Relaxed structures: Mg4ZrTiO8

In Mg4ZrTiO8, every Ti atom was replaced by Si, Ge or Hf. Each began in the structure of Mg4ZrTiO8, and the atoms and the lattice relaxed within its symmetry.

Mg4ZrSiO8 (C2/m), held on the lattice of Mg4ZrTiO8, relaxed in PBEsol (VASP):
{"group": "C2/m", "cell": {"a": 10.5, "b": 5.991, "c": 6.133, "beta": 125.33}, "sites": [["Mg", "4f", 0.25, 0.25, 0.5], ["Mg", "4i", 0.1387, 0, 0.8772], ["O", "4i", 0.2098, 0.5, 0.7028], ["O", "4i", 0.2371, 0.5, 0.2637], ["O", "8j", 0.0007, 0.2803, 0.2737], ["Si", "2d", 0, 0.5, 0.5], ["Zr", "2b", 0, 0.5, 0]]}
